Trigonal InGaSeTe2 from first principles

InGaSeTe2 was modelled from InSbSeTe2 (R3m; itself made from Sb2Te3 by substitution) by replacing Sb by Ga.

We optimised the atoms and lattice with plane-wave rVV10 in VASP, keeping the symmetry.

Computing times, on virtual CPUs of a shared Intel Xeon (Granite Rapids) server
Method | k-points | One run
rVV10 (VASP) | 10×10×10 | 3.4 min on 1 CPU
One run is the wall time to compute the 5-atom cell from scratch, at fixed geometry with those k-points, plus any analysis of its bands, orbitals and charges, which differs between methods.

A machine-learned potential finds that this structure, once disturbed, distorts and gains at least 41 meV per atom. The density of states is a broadened average over interpolated bands, and can be 20% or more from the value at the Fermi level itself. The geometry comes from the rVV10 functional, which tends to make lattice constants too large, by up to about 3%.

data_InGaSeTe2
_symmetry_space_group_name_H-M 'R3m'
_symmetry_Int_Tables_number 160
_cell_length_a 4.191
_cell_length_b 4.191
_cell_length_c 28.092
_cell_angle_alpha 90
_cell_angle_beta 90
_cell_angle_gamma 120
loop_
_atom_site_label
_atom_site_fract_x
_atom_site_fract_y
_atom_site_fract_z
Se1 0 0 0.9991
In1 0 0 0.394
Ga1 0 0 0.6011
Te1 0 0 0.787
Te2 0 0 0.2188

Property | rVV10
Formation energy (eV/atom) | −0.231
Volume per atom (Å³) | 28.48
Density of states at E_F (states/eV per atom) | 0.44

It has no band gap in rVV10. Local-orbital LDA in the program CP2K disagrees on the volume per atom, giving 25.89 Å³.